Relaxed structures: Ti2Ni

In Ti2Ni, one Ti atom in 16 (6-fold site) was replaced by V or Mo. All runs used one cell of 24 atoms, in which the atoms and the lattice relaxed.

Ti2Ni (Fd-3m), relaxed in SOGGA11 (VASP):
{"group": "Fd-3m", "origin": 2, "cell": {"a": 11.508}, "sites": [["Ni", "32e", 0.0331, 0.0331, 0.2169], ["Ti", "16c", 0, 0, 0], ["Ti", "48f", 0.0614, 0.375, 0.875]]}

Ti2Ni (Fd-3m), relaxed in HSE12 (our DFT code):
{"group": "Fd-3m", "origin": 2, "cell": {"a": 11.209}, "sites": [["Ni", "32e", 0.0307, 0.0307, 0.2193], ["Ti", "16c", 0, 0, 0], ["Ti", "48f", 0.06, 0.375, 0.875]]}

V substituting for Ti (6-fold site) in Ti2Ni (Fd-3m), 1 in 16, relaxed in r2SCAN (our DFT code):
{"group": "R-3m", "cell": {"a": 7.869, "c": 19.621}, "sites": [["Ni", "6c", 0, 0, 0.2184], ["Ni", "18h", 0.1022, 0.5511, 0.7604], ["Ti", "9d", 0, 0.5, 0.5], ["Ti", "18h", 0.0797, 0.5399, 0.3538], ["Ti", "18h", 0.0846, 0.5423, 0.1041], ["V", "3a", 0, 0, 0]]}

V substituting for Ti (6-fold site) in Ti2Ni (Fd-3m), 1 in 16, relaxed in PBEsol (our DFT code):
{"group": "R-3m", "cell": {"a": 7.813, "c": 19.439}, "sites": [["Ni", "6c", 0, 0, 0.215], ["Ni", "18h", 0.1061, 0.553, 0.7615], ["Ti", "9d", 0, 0.5, 0.5], ["Ti", "18h", 0.0786, 0.5393, 0.3542], ["Ti", "18h", 0.0844, 0.5422, 0.1041], ["V", "3a", 0, 0, 0]]}

V substituting for Ti (6-fold site) in Ti2Ni (Fd-3m), 1 in 16, relaxed in SOGGA11 (VASP):
{"group": "R-3m", "cell": {"a": 8.058, "c": 20.104}, "sites": [["Ni", "6c", 0, 0, 0.219], ["Ni", "18h", 0.099, 0.5495, 0.7604], ["Ti", "9d", 0, 0.5, 0.5], ["Ti", "18h", 0.0801, 0.54, 0.3537], ["Ti", "18h", 0.0853, 0.5427, 0.104], ["V", "3a", 0, 0, 0]]}

V substituting for Ti (6-fold site) in Ti2Ni (Fd-3m), 1 in 16, relaxed in r2SCAN+rVV10 (our DFT code):
{"group": "R-3m", "cell": {"a": 7.848, "c": 19.56}, "sites": [["Ni", "6c", 0, 0, 0.218], ["Ni", "18h", 0.1026, 0.5513, 0.7606], ["Ti", "9d", 0, 0.5, 0.5], ["Ti", "18h", 0.0798, 0.5399, 0.3537], ["Ti", "18h", 0.0847, 0.5423, 0.1041], ["V", "3a", 0, 0, 0]]}

V substituting for Ti (6-fold site) in Ti2Ni (Fd-3m), 1 in 16, relaxed in HSE06 (our DFT code):
{"group": "R-3m", "cell": {"a": 7.882, "c": 19.503}, "sites": [["Ni", "6c", 0, 0, 0.2203], ["Ni", "18h", 0.09, 0.545, 0.7596], ["Ti", "9d", 0, 0.5, 0.5], ["Ti", "18h", 0.0818, 0.5409, 0.353], ["Ti", "18h", 0.0869, 0.5435, 0.1038], ["V", "3a", 0, 0, 0]]}

V substituting for Ti (6-fold site) in Ti2Ni (Fd-3m), 1 in 16, relaxed in HSE12 (our DFT code):
{"group": "R-3m", "cell": {"a": 7.872, "c": 19.449}, "sites": [["Ni", "6c", 0, 0, 0.2202], ["Ni", "18h", 0.0894, 0.5447, 0.7597], ["Ti", "9d", 0, 0.5, 0.5], ["Ti", "18h", 0.082, 0.541, 0.3529], ["Ti", "18h", 0.0871, 0.5435, 0.1036], ["V", "3a", 0, 0, 0]]}

Mo substituting for Ti (6-fold site) in Ti2Ni (Fd-3m), 1 in 16, relaxed in r2SCAN (our DFT code):
{"group": "R-3m", "cell": {"a": 7.852, "c": 19.85}, "sites": [["Mo", "3a", 0, 0, 0], ["Ni", "6c", 0, 0, 0.2155], ["Ni", "18h", 0.0955, 0.5478, 0.7639], ["Ti", "9d", 0, 0.5, 0.5], ["Ti", "18h", 0.0769, 0.5384, 0.355], ["Ti", "18h", 0.0868, 0.5434, 0.1031]]}

Mo substituting for Ti (6-fold site) in Ti2Ni (Fd-3m), 1 in 16, relaxed in PBEsol (our DFT code):
{"group": "R-3m", "cell": {"a": 7.798, "c": 19.681}, "sites": [["Mo", "3a", 0, 0, 0], ["Ni", "6c", 0, 0, 0.2129], ["Ni", "18h", 0.0993, 0.5496, 0.7645], ["Ti", "9d", 0, 0.5, 0.5], ["Ti", "18h", 0.0762, 0.5381, 0.3554], ["Ti", "18h", 0.0862, 0.5431, 0.1031]]}

Mo substituting for Ti (6-fold site) in Ti2Ni (Fd-3m), 1 in 16, relaxed in SOGGA11 (VASP):
{"group": "R-3m", "cell": {"a": 8.022, "c": 20.346}, "sites": [["Mo", "3a", 0, 0, 0], ["Ni", "6c", 0, 0, 0.2178], ["Ni", "18h", 0.0966, 0.5483, 0.7629], ["Ti", "9d", 0, 0.5, 0.5], ["Ti", "18h", 0.0756, 0.5378, 0.3548], ["Ti", "18h", 0.087, 0.5435, 0.103]]}

Mo substituting for Ti (6-fold site) in Ti2Ni (Fd-3m), 1 in 16, relaxed in r2SCAN+rVV10 (our DFT code):
{"group": "R-3m", "cell": {"a": 7.833, "c": 19.784}, "sites": [["Mo", "3a", 0, 0, 0], ["Ni", "6c", 0, 0, 0.2151], ["Ni", "18h", 0.0962, 0.5481, 0.764], ["Ti", "9d", 0, 0.5, 0.5], ["Ti", "18h", 0.077, 0.5385, 0.355], ["Ti", "18h", 0.0867, 0.5433, 0.1032]]}

Mo substituting for Ti (6-fold site) in Ti2Ni (Fd-3m), 1 in 16, relaxed in HSE06 (our DFT code):
{"group": "R-3m", "cell": {"a": 7.855, "c": 19.766}, "sites": [["Mo", "3a", 0, 0, 0], ["Ni", "6c", 0, 0, 0.2212], ["Ni", "18h", 0.0865, 0.5432, 0.7631], ["Ti", "9d", 0, 0.5, 0.5], ["Ti", "18h", 0.0796, 0.5398, 0.3525], ["Ti", "18h", 0.0879, 0.5439, 0.1035]]}

Mo substituting for Ti (6-fold site) in Ti2Ni (Fd-3m), 1 in 16, relaxed in HSE12 (our DFT code):
{"group": "R-3m", "cell": {"a": 7.847, "c": 19.708}, "sites": [["Mo", "3a", 0, 0, 0], ["Ni", "6c", 0, 0, 0.2214], ["Ni", "18h", 0.0861, 0.5431, 0.7632], ["Ti", "9d", 0, 0.5, 0.5], ["Ti", "18h", 0.0801, 0.5401, 0.3521], ["Ti", "18h", 0.0876, 0.5438, 0.1036]]}
